Ru5Ni (P-6m2)

This crystal was built from Ru5Rh (P-6m2; itself made from Ru by substitution) by replacing Rh by Ni.

GPAW relaxed the cell in PBEsol, with GPAW's PBE PAW data sets, plane waves to 650 eV, Gaussian smearing of 0.1 eV. A copy was also relaxed with the machine-learned potential SevenNet-0.

Computing times, on virtual CPUs of a shared server
Method | k-points | One run
PBEsol (GPAW) | 17×17×3 | 97 s on 8 CPUs
r2SCAN (Quantum ESPRESSO) | 17×17×3 | not given
SevenNet-0 | n/a | under 1 s on 1 CPU
One run is the wall time to compute the 6-atom cell from scratch, at fixed geometry with those k-points, plus any analysis of its bands, orbitals and charges, which differs between methods.

The density of states is a broadened average over interpolated bands, and can be 20% or more from the value at the Fermi level itself. The properties listed below are for a state with no moment on Ni.

{"space_group": "P-6m2 (No. 187)", "abc_angstrom": [2.675, 2.675, 12.518], "angles": [90, 90, 120], "sites": [["Ru", "1c", 0.3333, 0.6667, 0], ["Ru", "2i", 0.6667, 0.3333, 0.1712], ["Ru", "2h", 0.3333, 0.6667, 0.3376], ["Ni", "1f", 0.6667, 0.3333, 0.5]]}

Method | Formation energy (eV/atom) | Volume per atom (Å³) | Bulk modulus (GPa) | Density of states at E_F (states/eV per atom)
PBEsol | 0.048 | 12.93 | n/a | 0.96
SevenNet-0 | 0.069 | 13.31 | 281 | n/a

It has no band gap in PBEsol, and the states at the Fermi level are mainly Ru d and Ni d.

At 0 K, SevenNet-0 finds no imaginary vibration at the zone centre. In PBEsol it is unstable against its elements.